Relaxed structures: RbC8

A uniaxial stress strained RbC8 along [010]. Positive strain is tensile. The atoms and the rest of the lattice relaxed, so that the only stress is the imposed one.

RbC8 (Fddd), relaxed in r2SCAN (VASP):
{"group": "Fddd", "origin": 2, "cell": {"a": 4.956, "b": 8.584, "c": 22.56}, "sites": [["C", "32h", 0.1247, 0.2917, 0.5012], ["C", "32h", 0.1247, 0.2917, 0], ["Rb", "8a", 0.125, 0.125, 0.125]]}

RbC8 (Fddd), relaxed in PBE (VASP):
{"group": "Fddd", "origin": 2, "cell": {"a": 4.976, "b": 8.619, "c": 22.958}, "sites": [["C", "32h", 0.1248, 0.2917, 0], ["C", "32h", 0.1248, 0.2917, 0.501], ["Rb", "8a", 0.125, 0.125, 0.125]]}

RbC8 (Fddd), -0.75% uniaxial strain along [010], relaxed in r2SCAN (VASP):
{"group": "Fddd", "origin": 2, "cell": {"a": 4.962, "b": 8.52, "c": 22.583}, "sites": [["C", "32h", 0.1246, 0.2917, 0.5013], ["C", "32h", 0.1247, 0.2916, 0], ["Rb", "8a", 0.125, 0.125, 0.125]]}

RbC8 (Fddd), -0.75% uniaxial strain along [010], relaxed in PBE (VASP):
{"group": "Fddd", "origin": 2, "cell": {"a": 4.983, "b": 8.555, "c": 23.0}, "sites": [["C", "32h", 0.1248, 0.2916, 0.501], ["C", "32h", 0.1248, 0.2916, 0], ["Rb", "8a", 0.125, 0.125, 0.125]]}

RbC8 (Fddd), -1.5% uniaxial strain along [010], relaxed in r2SCAN (VASP):
{"group": "Fddd", "origin": 2, "cell": {"a": 4.968, "b": 8.455, "c": 22.592}, "sites": [["C", "32h", 0.1246, 0.2916, 0.5013], ["C", "32h", 0.1247, 0.2916, 0], ["Rb", "8a", 0.125, 0.125, 0.125]]}

RbC8 (Fddd), -1.5% uniaxial strain along [010], relaxed in PBE (VASP):
{"group": "Fddd", "origin": 2, "cell": {"a": 4.989, "b": 8.49, "c": 23.048}, "sites": [["C", "32h", 0.1248, 0.2915, 0.5011], ["C", "32h", 0.1248, 0.2915, 0], ["Rb", "8a", 0.125, 0.125, 0.125]]}

RbC8 (Fddd), -2.25% uniaxial strain along [010], relaxed in r2SCAN (VASP):
{"group": "Fddd", "origin": 2, "cell": {"a": 4.975, "b": 8.391, "c": 22.605}, "sites": [["C", "32h", 0.1247, 0.2914, 0.5013], ["C", "32h", 0.1248, 0.2914, 0], ["Rb", "8a", 0.125, 0.125, 0.125]]}

RbC8 (Fddd), -2.25% uniaxial strain along [010], relaxed in PBE (VASP):
{"group": "Fddd", "origin": 2, "cell": {"a": 4.995, "b": 8.425, "c": 23.096}, "sites": [["C", "32h", 0.1249, 0.2914, 0.5011], ["C", "32h", 0.1249, 0.2914, 0], ["Rb", "8a", 0.125, 0.125, 0.125]]}

RbC8 (Fddd), -2.25% uniaxial strain along [010], other dimensions held, relaxed in r2SCAN (VASP):
{"group": "Fddd", "origin": 2, "cell": {"a": 4.956, "b": 8.391, "c": 22.563}, "sites": [["C", "32h", 0.1247, 0.2914, 0.5014], ["C", "32h", 0.1248, 0.2914, 0], ["Rb", "8a", 0.125, 0.125, 0.125]]}

RbC8 (Fddd), -2.25% uniaxial strain along [010], other dimensions held, relaxed in PBE (VASP):
{"group": "Fddd", "origin": 2, "cell": {"a": 4.976, "b": 8.425, "c": 22.96}, "sites": [["C", "32h", 0.1249, 0.2914, 0.5012], ["C", "32h", 0.125, 0.2914, 0], ["Rb", "8a", 0.125, 0.125, 0.125]]}
